Relaxed structures: Ta2MoO6

In Ta2MoO6, a fraction x of the Mo atoms was replaced by W. Every composition used one cell of 18 atoms with 2 of these sites, and the atoms and the lattice relaxed.

Ta2MoO6 (C2/m), spin-polarized, relaxed in r2SCAN:
{"group": "C2/m", "cell": {"a": 5.189, "b": 8.986, "c": 4.542, "beta": 90.01}, "sites": [["Mo", "2c", 0, 0, 0.5], ["O", "4i", 0.1568, 0.5, 0.7628], ["O", "8j", 0.1716, 0.1716, 0.7629], ["Ta", "4g", 0, 0.3334, 0]]}

Ta2MoO6 (started in C2/m), spin-polarized, relaxed in PBEsol (doubtful):
{"group": "P-31m", "cell": {"a": 5.156, "c": 4.461}, "sites": [["Mo", "1b", 0, 0, 0.5], ["O", "6k", 0, 0.3371, 0.2422], ["Ta", "2c", "1/3", "2/3", 0]]}

Ta4MoWO12 (C2/m), spin-polarized, unstable to distortion according to a learned potential, relaxed in PBEsol (doubtful):
{"group": "C2/m", "cell": {"a": 10.296, "b": 8.872, "c": 5.036, "beta": 117.84}, "sites": [["Mo", "2a", 0, 0, 0], ["O", "4i", 0.1257, 0.5, 0.2986], ["O", "4i", 0.1363, 0, 0.8053], ["O", "8j", 0.1173, 0.3386, 0.778], ["O", "8j", 0.1303, 0.1652, 0.2993], ["Ta", "8j", 0.2467, 0.3267, 0.2353], ["W", "2d", 0, 0.5, 0.5]]}

Ta2WO6 (C2/m), relaxed in r2SCAN:
{"group": "C2/m", "cell": {"a": 4.896, "b": 8.898, "c": 4.642, "beta": 92.56}, "sites": [["O", "4i", 0.1765, 0.5, 0.2339], ["O", "8j", 0.1635, 0.1578, 0.266], ["Ta", "4g", 0, 0.3213, 0], ["W", "2c", 0, 0, 0.5]]}

Ta2WO6 (C2/m), relaxed in PBEsol (doubtful: the result may have an error that comes from the set-up or the analysis):
{"group": "C2/m", "cell": {"a": 4.928, "b": 8.869, "c": 4.597, "beta": 91.93}, "sites": [["O", "4i", 0.1764, 0.5, 0.2373], ["O", "8j", 0.1626, 0.1588, 0.262], ["Ta", "4g", 0, 0.3242, 0], ["W", "2c", 0, 0, 0.5]]}
